Trigonal Ho2CrAs2 from first principles

The starting structure is that of Tm2NiAs2 (P63mc), with Tm replaced by Ho, and Ni replaced by Cr.

Method
VASP relaxed the atoms and the lattice in PBE, with PBE PAW potentials (Cr_pv, As, Ho_3), a 520 eV cutoff, Gaussian smearing of 0.1 eV and 7×7×1 k-points along the computed cell's own vectors. The spins are collinear and spin–orbit coupling is left out, so no moment has an orbital part. An atom's moment is the part within a sphere round it, so the atoms' moments needn't add up to the cell's. In a test, such moments on V to Ni lay typically 0.2 to 0.4 μB from measured ordered moments. In a test, a search of spin orders like the one below ended with antiparallel spins for three in four known antiferromagnets, and with parallel ones for seven in eight ferromagnets.

Computing times, on virtual CPUs of a shared Intel Xeon server
Method | k-points | Work | Runs | Total CPU time
PBE (VASP) | 7×7×1 | 1 cell of 20 atoms, relaxed | 10 | 5.3 h
A total includes any relaxation, mostly from another method's geometry, and further runs for band edges, spin states, other properties or references, whose cells and meshes can differ.

A machine-learned potential finds that the relaxed structure, once disturbed, distorts and gains about 39 meV per atom or more. The relaxed crystal lies within 0.1 Å of the higher symmetry P63mc. In a test of crystals so near a higher symmetry, about one in twenty had stopped over 1 meV per atom short of its minimum. The 4f electrons of Ho are frozen in the core, as in Ho³⁺, so no computed moment includes theirs. By Hund's rules the free ion has 10 μB, from spin and orbit together, and a crystal's field can lower that. The PBE formation energy is against the pure elements, each relaxed by the same method, and has no fitted corrections. In a test on known compounds, such values lay typically 0.05 eV per atom from measured enthalpies, and over 0.18 in one case of ten. It doesn't show whether the crystal is stable against other compounds.

Structure
The crystal is trigonal (P3m1). Its 20-atom cell in POSCAR format:
Ho2CrAs2
1.0
4.3174 0 0
-2.1587 3.739 0
0 0 26.7278
Cr As Ho
4 8 8
Direct
0 0 0.1141
0 0 0.3634
0 0 0.6141
0 0 0.8634
0 0 0.5027
0 0 0.2524
0.3333 0.6667 0.1305
0.6667 0.3333 0.3802
0 0 0.0027
0 0 0.7524
0.3333 0.6667 0.6305
0.6667 0.3333 0.8802
0.6667 0.3333 0.192
0.3333 0.6667 0.4423
0.3333 0.6667 0.3025
0.6667 0.3333 0.0536
0.6667 0.3333 0.692
0.3333 0.6667 0.9423
0.3333 0.6667 0.8025
0.6667 0.3333 0.5536

Spin moments in μB, without the 4f electrons of Ho, in the same order of atoms:
PBE: 3.30 3.38 −3.30 −3.38 0.01 0.01 −0.03 −0.04 −0.01 −0.01 0.03 0.04 0.00 0.01 0.17 0.25 0.00 −0.01 −0.17 −0.25

Results
Property | Method and value
Net spin moment of the 20-atom cell, without the 4f electrons of Ho | PBE gives 0.01 μB
Formation energy | PBE gives −0.869 eV/atom
Volume | PBE gives 21.57 Å³ per atom

In PBE the state given has antiparallel spins that cancel, and no gap or one of under 0.1 eV. Its spins started with sizes of 3 μB on Cr. The cell was doubled to hold this order. The crystal was first relaxed from a start with parallel spins, and two other patterns of signs were then tried at that geometry. The lower lay 14 meV per atom of Cr below the first state, so it was relaxed in its turn and is the one given. The first had parallel spins, with a net moment of 15.86 μB for this cell. An order that wasn't tried may lie lower. The relaxation kept the symmetry of the atoms and their starting spins. Any distortions of under 0.02 Å were then averaged out. The crystal started in the space group P63mc and ended in P3m1. That change may belong to this one state at 0 K, and need not be seen in a sample.